Relaxed structures: HfSe2

The amount of Br in a sheet of HfSe2 was varied, by putting it in place of one Se atom in cells of 36, 21 and 12 atoms. In each cell the atoms and the in-plane lattice relaxed.

A sheet of HfSe2, relaxed in revTPSS (VASP):
3
Lattice="1.8644 3.2292 0 -3.7287 0 0 0 0 16.1744" pbc="T T F"
Se -1.864 1.076 6.513
Hf 0 0 8.087
Se 0 2.153 9.661

Br substituting for Se in a sheet of HfSe2, 4.17% Br, relaxed in PBEsol (GPAW):
36
Lattice="11.0998 6.4085 0 -11.0998 6.4085 0 0 0 16.1744" pbc="T T F"
Br -1.85 1.068 6.499
Se -7.38 4.261 6.489
Se -3.676 4.269 6.513
Se -0.024 4.269 6.513
Se 3.68 4.261 6.489
Se 7.391 4.295 6.513
Se -9.265 7.457 6.513
Se -5.55 7.477 6.462
Se -1.85 7.499 6.489
Se 1.85 7.477 6.462
Se 5.565 7.457 6.513
Se 0.009 10.704 6.513
Hf -5.539 3.198 8.086
Hf 1.839 3.198 8.086
Hf -7.366 6.397 8.066
Hf -3.707 6.444 8.066
Hf 0.007 6.444 8.066
Hf 3.666 6.397 8.066
Hf -5.577 9.589 8.066
Hf -1.85 9.626 8.086
Hf 1.877 9.589 8.066
Hf -1.85 3.328 8.165
Hf -10.993 6.347 8.165
Hf 7.293 6.347 8.165
Se -3.682 2.126 9.656
Se -0.018 2.126 9.656
Se -9.205 5.314 9.7
Se -5.543 5.343 9.659
Se 1.843 5.343 9.659
Se 5.505 5.314 9.7
Se -1.85 5.392 9.7
Se 9.25 5.361 9.656
Se -7.4 8.537 9.659
Se -3.706 8.549 9.659
Se 0.006 8.549 9.659
Se 3.7 8.537 9.659

Br substituting for Se in a sheet of HfSe2, 7.14% Br, spin-polarized, relaxed in PBEsol (GPAW):
21
Lattice="-7.3884 -6.3986 0 9.2355 -3.1993 0 0 0 16.1744" pbc="T T F"
Br 0 -8.531 6.483
Se -5.544 -5.354 6.49
Se -1.827 -5.323 6.49
Se 1.821 -5.344 6.486
Se 5.524 -5.319 6.49
Se 0.003 -2.105 6.486
Se 3.717 -2.149 6.486
Hf 1.847 -3.199 8.044
Hf -3.645 -6.392 8.072
Hf 3.676 -6.445 8.072
Hf -1.878 -3.16 8.072
Hf 0.005 -6.277 8.15
Hf 5.434 -3.256 8.15
Hf 0.103 -0.065 8.15
Se -1.829 -7.478 9.655
Se 1.827 -7.475 9.655
Se -3.694 -4.266 9.667
Se 3.657 -4.285 9.692
Se 0.002 -4.224 9.692
Se 7.39 -4.243 9.655
Se 1.882 -1.089 9.692

Br substituting for Se in a sheet of HfSe2, 12.5% Br, relaxed in PBEsol (GPAW):
12
Lattice="3.6835 6.3801 0 -7.3671 0 0 0 0 16.1744" pbc="T T F"
Br -1.842 1.063 6.426
Se -5.525 1.048 6.489
Se -3.67 4.261 6.489
Se -0.014 4.261 6.489
Hf 1.842 3.19 8.079
Hf -1.842 3.254 8.12
Hf -3.628 6.348 8.12
Hf -0.055 6.348 8.12
Se -3.669 2.118 9.658
Se -0.014 2.118 9.658
Se -1.842 5.317 9.739
Se 1.842 5.333 9.658

Br substituting for Se in a sheet of HfSe2, 12.5% Br, relaxed in revTPSS (VASP):
12
Lattice="3.7 6.4085 0 -7.3999 0 0 0 0 16.1744" pbc="T T F"
Br -1.85 1.068 6.419
Se -5.55 1.053 6.488
Se -3.687 4.28 6.488
Se -0.013 4.28 6.488
Hf 1.85 3.204 8.082
Hf -1.85 3.274 8.121
Hf -3.639 6.374 8.121
Hf -0.061 6.374 8.121
Se -3.685 2.127 9.658
Se -0.015 2.127 9.658
Se -1.85 5.34 9.745
Se 1.85 5.358 9.658
